Computed properties of Ta2SSe3 (Cm)

This crystal was modelled from Ta2SSe3 (Pm; itself made from TaSe2 by substitution) by rearranging the S and Se atoms into a pattern of space group Cm.

The geometry is from PBE+D3(BJ) (GPAW, 450 eV cutoff) under symmetry constraints.

Computing times, on virtual CPUs of a shared server
Method | k-points | One run
PBE+D3(BJ) (GPAW) | 6×6×6 | 3.7 min on 8 CPUs
TPSS (VASP) | 6×6×6 | not given
One run is the wall time to compute the 12-atom cell from scratch, at fixed geometry with those k-points, plus any analysis of its bands, orbitals and charges, which differs between methods.

The density of states is a broadened average over interpolated bands, and can be 20% or more from the value at the Fermi level itself. The orbitals' densities at the program's own Fermi level add up to more than the PBE+D3(BJ) density of states. Two such values in three are over 10% too low, and some by half. The formation energy's elemental references include the S8 molecule. The k-mesh alone can make changes of about 3% in the density of states, so its trend here is hardly resolved. A review of the runs doubts the density of states, as the average over energy may be far from the value at the Fermi level itself, and can even change the other way.

{"space_group": "Cm (No. 8)", "abc_angstrom": [11.779, 6.774, 7.338], "angles": [90, 122.12, 90], "sites": [["S", "2a", 0.0883, 0, 0.7604], ["Se", "4b", 0.3299, 0.2497, 0.741], ["S", "2a", 0.7528, 0, 0.2573], ["Se", "4b", 0.0074, 0.2486, 0.2767], ["Se", "2a", 0.5773, 0, 0.73], ["Se", "2a", 0.2623, 0, 0.288], ["Ta", "2a", 0.0074, 0, 0.007], ["Ta", "4b", 0.2479, 0.2501, 0.0093], ["Ta", "2a", 0.5086, 0, 0.0115]]}

Method | Formation energy (eV/atom) | Volume per atom (Å³) | Density of states within 0.4 eV of E_F (states/eV per atom)
PBE+D3(BJ) | −0.908 | 20.66 | 0.62

It has no band gap in PBE+D3(BJ), and the states at the Fermi level are mainly Ta d.